Relaxed structures: Ta3Mo13

In Ta3Mo13, one Ta atom in 6 (site 1 of 2) was replaced by Sc, Nb or Hf. All runs used one cell of 32 atoms, in which the atoms and the lattice relaxed.

Ta3Mo13 (Amm2), relaxed in r2SCAN:
{"group": "Amm2", "cell": {"a": 8.974, "b": 6.364, "c": 8.973}, "sites": [["Mo", "2a", 0, 0, 0.5022], ["Mo", "2b", 0.5, 0, 0], ["Mo", "2b", 0.5, 0, 0.5021], ["Mo", "4c", 0.2508, 0, 0.2504], ["Mo", "4d", 0, 0.2472, 0.251], ["Mo", "4e", 0.5, 0.2472, 0.251], ["Mo", "8f", 0.2528, 0.2487, 0.501], ["Ta", "2a", 0, 0, 0.9997], ["Ta", "4c", 0.2507, 0, 0.7517]]}

Ta3Mo13 (Amm2), relaxed in PBEsol:
{"group": "Amm2", "cell": {"a": 8.912, "b": 6.324, "c": 8.915}, "sites": [["Mo", "2a", 0, 0, 0.5019], ["Mo", "2b", 0.5, 0, 0.0004], ["Mo", "2b", 0.5, 0, 0.5017], ["Mo", "4c", 0.2508, 0, 0.2506], ["Mo", "4d", 0, 0.2474, 0.2511], ["Mo", "4e", 0.5, 0.2473, 0.251], ["Mo", "8f", 0.2527, 0.2487, 0.501], ["Ta", "2a", 0, 0, 0.0001], ["Ta", "4c", 0.2507, 0, 0.7515]]}

Ta3Mo13 (Amm2), relaxed in HSE06:
{"group": "Amm2", "cell": {"a": 8.945, "b": 6.332, "c": 8.938}, "sites": [["Mo", "2a", 0, 0, 0.5025], ["Mo", "2b", 0.5, 0, 0.5023], ["Mo", "2b", 0.5, 0, 0.9998], ["Mo", "4c", 0.251, 0, 0.2503], ["Mo", "4d", 0, 0.2467, 0.251], ["Mo", "4e", 0.5, 0.2467, 0.2511], ["Mo", "8f", 0.2533, 0.2484, 0.5011], ["Ta", "2a", 0, 0, 0.9994], ["Ta", "4c", 0.2508, 0, 0.7519]]}

Sc substituting for Ta (site 1 of 2) in Ta3Mo13 (Amm2), 1 in 6, relaxed in r2SCAN:
32
Lattice="0 6.3603 0 0 0 -8.9885 -8.9841 0 0" pbc="T T T"
Mo -6.689 1.61 -8.978
Mo -2.295 1.61 -8.978
Mo -4.492 3.18 -8.971
Mo 0 3.18 -8.966
Mo -6.689 4.75 -8.978
Mo -2.295 4.75 -8.978
Mo -6.734 0 -6.741
Mo -2.25 0 -6.741
Mo -4.492 1.573 -6.723
Mo 0 1.579 -6.711
Ta -6.73 3.18 -6.724
Ta -2.255 3.18 -6.724
Mo -4.492 4.787 -6.723
Mo 0 4.781 -6.711
Mo -4.492 0 -4.474
Mo 0 0 -4.471
Mo -6.705 1.582 -4.484
Mo -2.279 1.582 -4.484
Mo -4.492 3.18 -4.496
Ta 0 3.18 -4.498
Mo -6.705 4.779 -4.484
Mo -2.279 4.779 -4.484
Mo 0 1.621 -2.267
Mo 0 4.739 -2.267
Ta -6.737 0 -2.229
Ta -2.247 0 -2.229
Mo -4.492 1.607 -2.244
Mo -6.728 3.18 -2.246
Mo -2.256 3.18 -2.246
Mo -4.492 4.754 -2.244
Mo -4.492 0 0
Sc 0 0 -0.002

Sc substituting for Ta (site 1 of 2) in Ta3Mo13 (Amm2), 1 in 6, relaxed in PBEsol:
32
Lattice="0 6.3175 0 0 0 -8.9291 -8.9209 0 0" pbc="T T T"
Mo -4.46 0 -8.926
Sc 0 0 -8.927
Mo -6.646 1.597 -8.919
Mo -2.275 1.597 -8.919
Mo -4.46 3.159 -8.914
Mo 0 3.159 -8.911
Mo -6.646 4.72 -8.919
Mo -2.275 4.72 -8.919
Mo -6.687 0 -6.695
Mo -2.234 0 -6.695
Mo -4.46 1.563 -6.68
Mo 0 1.568 -6.67
Ta -6.682 3.159 -6.682
Ta -2.239 3.159 -6.682
Mo 0 4.749 -6.67
Mo -4.46 4.755 -6.68
Mo -6.66 1.571 -4.455
Mo -2.261 1.571 -4.455
Mo -4.46 3.159 -4.462
Ta 0 3.159 -4.465
Mo -6.66 4.746 -4.455
Mo -2.261 4.746 -4.455
Mo -4.46 0 -4.447
Mo 0 0 -4.445
Ta -6.689 0 -2.215
Ta -2.232 0 -2.215
Mo -4.46 1.595 -2.229
Mo 0 1.608 -2.247
Mo -6.681 3.159 -2.229
Mo -2.24 3.159 -2.229
Mo -4.46 4.723 -2.229
Mo 0 4.71 -2.247

Sc substituting for Ta (site 1 of 2) in Ta3Mo13 (Amm2), 1 in 6, relaxed in HSE06:
32
Lattice="0 6.3329 0 0 0 -8.9498 -8.9509 0 0" pbc="T T T"
Mo -6.659 1.605 -8.939
Mo -2.291 1.605 -8.939
Mo -4.475 3.166 -8.931
Mo 0 3.166 -8.924
Mo -6.659 4.728 -8.939
Mo -2.291 4.728 -8.939
Mo -6.709 0 -6.714
Mo -2.242 0 -6.714
Mo -4.475 1.564 -6.694
Mo 0 1.569 -6.683
Ta -6.703 3.166 -6.693
Ta -2.248 3.166 -6.693
Mo -4.475 4.769 -6.694
Mo 0 4.764 -6.683
Mo -4.475 0 -4.452
Mo -6.676 1.574 -4.464
Mo -2.275 1.574 -4.464
Mo -4.475 3.166 -4.478
Ta 0 3.166 -4.481
Mo -6.676 4.759 -4.464
Mo -2.275 4.759 -4.464
Mo 0 0 -4.449
Mo 0 1.618 -2.261
Mo 0 4.715 -2.261
Ta -6.712 0 -2.216
Ta -2.238 0 -2.216
Mo -4.475 1.603 -2.235
Mo -6.701 3.166 -2.238
Mo -2.25 3.166 -2.238
Mo -4.475 4.73 -2.235
Mo -4.475 0 -0.002
Sc 0 0 -0.006

Nb substituting for Ta (site 1 of 2) in Ta3Mo13 (Amm2), 1 in 6, relaxed in r2SCAN:
32
Lattice="0 6.3648 0 0 0 -8.973 -8.9749 0 0" pbc="T T T"
Mo -6.707 1.599 -8.964
Mo -2.268 1.599 -8.964
Mo -4.487 3.182 -8.954
Mo 0 3.182 -8.953
Mo -6.707 4.766 -8.964
Mo -2.268 4.766 -8.964
Mo -6.72 0 -6.722
Mo -2.255 0 -6.722
Mo -4.487 1.574 -6.72
Mo 0 1.572 -6.722
Ta -6.727 3.182 -6.716
Ta -2.248 3.182 -6.716
Mo -4.487 4.791 -6.72
Mo 0 4.793 -6.722
Mo -4.487 0 -4.467
Mo 0 0 -4.467
Mo -6.706 1.583 -4.477
Mo -2.269 1.583 -4.477
Mo -4.487 3.182 -4.486
Ta 0 3.182 -4.49
Mo -6.706 4.782 -4.477
Mo -2.269 4.782 -4.477
Ta -6.722 0 -2.232
Ta -2.253 0 -2.232
Mo -4.487 1.609 -2.234
Mo 0 1.608 -2.233
Mo -6.725 3.182 -2.238
Mo -2.25 3.182 -2.238
Mo -4.487 4.755 -2.234
Mo 0 4.757 -2.233
Mo -4.487 0 0
Nb 0 0 -0.001

Nb substituting for Ta (site 1 of 2) in Ta3Mo13 (Amm2), 1 in 6, relaxed in PBEsol:
32
Lattice="0 6.3239 0 0 0 -8.9145 -8.9126 0 0" pbc="T T T"
Mo -4.456 0 -8.911
Nb 0 0 -8.912
Mo -6.663 1.588 -8.906
Mo -2.25 1.588 -8.906
Mo -4.456 3.162 -8.899
Mo 0 3.162 -8.898
Mo -6.663 4.736 -8.906
Mo -2.25 4.736 -8.906
Mo -6.673 0 -6.677
Mo -2.239 0 -6.677
Mo -4.456 1.564 -6.677
Mo 0 1.563 -6.679
Ta -6.679 3.162 -6.674
Ta -2.233 3.162 -6.674
Mo -4.456 4.76 -6.677
Mo 0 4.761 -6.679
Mo -4.456 3.162 -4.454
Ta 0 3.162 -4.457
Mo -4.456 0 -4.441
Mo 0 0 -4.441
Mo -6.661 1.573 -4.448
Mo -2.252 1.573 -4.448
Mo -6.661 4.751 -4.448
Mo -2.252 4.751 -4.448
Ta -6.675 0 -2.218
Ta -2.237 0 -2.218
Mo -4.456 1.598 -2.219
Mo 0 1.596 -2.217
Mo -6.679 3.162 -2.222
Mo -2.234 3.162 -2.222
Mo -4.456 4.726 -2.219
Mo 0 4.728 -2.217

Nb substituting for Ta (site 1 of 2) in Ta3Mo13 (Amm2), 1 in 6, relaxed in HSE06:
32
Lattice="0 6.333 0 0 0 -8.9349 -8.9441 0 0" pbc="T T T"
Mo -6.682 1.591 -8.926
Mo -2.263 1.591 -8.926
Mo -4.472 3.167 -8.914
Mo 0 3.167 -8.913
Mo -6.682 4.742 -8.926
Mo -2.263 4.742 -8.926
Mo -6.695 0 -6.695
Mo -2.249 0 -6.695
Mo -4.472 1.563 -6.692
Mo 0 1.56 -6.696
Ta -6.702 3.167 -6.687
Ta -2.242 3.167 -6.687
Mo -4.472 4.77 -6.692
Mo 0 4.773 -6.696
Mo -6.679 1.573 -4.458
Mo -2.265 1.573 -4.458
Mo -4.472 3.167 -4.469
Ta 0 3.167 -4.474
Mo -6.679 4.76 -4.458
Mo -2.265 4.76 -4.458
Mo -4.472 0 -4.446
Mo 0 0 -4.445
Ta -6.698 0 -2.22
Ta -2.246 0 -2.22
Mo -4.472 1.604 -2.224
Mo 0 1.602 -2.222
Mo -6.701 3.167 -2.229
Mo -2.243 3.167 -2.229
Mo -4.472 4.729 -2.224
Mo 0 4.731 -2.222
Mo -4.472 0 -0.002
Nb 0 0 -0.003

Hf substituting for Ta (site 1 of 2) in Ta3Mo13 (Amm2), 1 in 6, relaxed in r2SCAN:
32
Lattice="0 6.3672 0 0 0 -8.9918 -8.9892 0 0" pbc="T T T"
Mo -6.695 1.61 -8.982
Mo -2.295 1.61 -8.982
Mo -4.495 3.184 -8.973
Mo 0 3.184 -8.969
Mo -6.695 4.757 -8.982
Mo -2.295 4.757 -8.982
Mo -6.731 0 -6.736
Mo -2.259 0 -6.736
Mo -4.495 1.574 -6.728
Mo 0 1.583 -6.714
Ta -6.732 3.184 -6.725
Ta -2.257 3.184 -6.725
Mo -4.495 4.793 -6.728
Mo 0 4.784 -6.714
Mo -4.495 0 -4.476
Mo 0 0 -4.474
Mo -6.71 1.584 -4.486
Mo -2.279 1.584 -4.486
Mo -4.495 3.184 -4.497
Ta 0 3.184 -4.499
Mo -6.71 4.783 -4.486
Mo -2.279 4.783 -4.486
Mo 0 1.62 -2.263
Mo 0 4.747 -2.263
Ta -6.733 0 -2.236
Ta -2.256 0 -2.236
Mo -4.495 1.609 -2.245
Mo -6.731 3.184 -2.248
Mo -2.259 3.184 -2.248
Mo -4.495 4.758 -2.245
Mo -4.495 0 0
Hf 0 0 -0.001

Hf substituting for Ta (site 1 of 2) in Ta3Mo13 (Amm2), 1 in 6, relaxed in PBEsol:
32
Lattice="0 6.327 0 0 0 -8.9333 -8.9258 0 0" pbc="T T T"
Mo -4.463 0 -8.93
Hf 0 0 -8.931
Mo -6.65 1.599 -8.924
Mo -2.276 1.599 -8.924
Mo -4.463 3.164 -8.918
Mo 0 3.164 -8.915
Mo -6.65 4.728 -8.924
Mo -2.276 4.728 -8.924
Mo -6.682 0 -6.69
Mo -2.243 0 -6.69
Mo -4.463 1.565 -6.684
Mo 0 1.573 -6.672
Ta -6.685 3.164 -6.684
Ta -2.241 3.164 -6.684
Mo -4.463 4.762 -6.684
Mo 0 4.754 -6.672
Mo -6.665 1.574 -4.457
Mo -2.261 1.574 -4.457
Mo -4.463 3.164 -4.464
Ta 0 3.164 -4.467
Mo -6.665 4.753 -4.457
Mo -2.261 4.753 -4.457
Mo -4.463 0 -4.45
Mo 0 0 -4.449
Ta -6.685 0 -2.224
Ta -2.24 0 -2.224
Mo -4.463 1.598 -2.23
Mo 0 1.608 -2.245
Mo -6.683 3.164 -2.231
Mo -2.242 3.164 -2.231
Mo -4.463 4.729 -2.23
Mo 0 4.719 -2.245

Hf substituting for Ta (site 1 of 2) in Ta3Mo13 (Amm2), 1 in 6, relaxed in HSE06:
32
Lattice="0 6.3369 0 0 0 -8.9549 -8.9617 0 0" pbc="T T T"
Mo -6.668 1.604 -8.945
Mo -2.293 1.604 -8.945
Mo -4.481 3.168 -8.935
Mo 0 3.168 -8.929
Mo -6.668 4.733 -8.945
Mo -2.293 4.733 -8.945
Mo -6.708 0 -6.709
Mo -2.254 0 -6.709
Mo -4.481 1.564 -6.699
Mo 0 1.573 -6.686
Ta -6.709 3.168 -6.696
Ta -2.252 3.168 -6.696
Mo -4.481 4.773 -6.699
Mo 0 4.764 -6.686
Mo -4.481 0 -4.455
Mo 0 0 -4.453
Mo -6.685 1.575 -4.467
Mo -2.277 1.575 -4.467
Mo -4.481 3.168 -4.48
Ta 0 3.168 -4.484
Mo -6.685 4.762 -4.467
Mo -2.277 4.762 -4.467
Mo 0 1.616 -2.256
Mo 0 4.721 -2.256
Ta -6.711 0 -2.226
Ta -2.25 0 -2.226
Mo -4.481 1.605 -2.236
Mo -6.707 3.168 -2.24
Mo -2.254 3.168 -2.24
Mo -4.481 4.732 -2.236
Mo -4.481 0 -0.003
Hf 0 0 -0.004
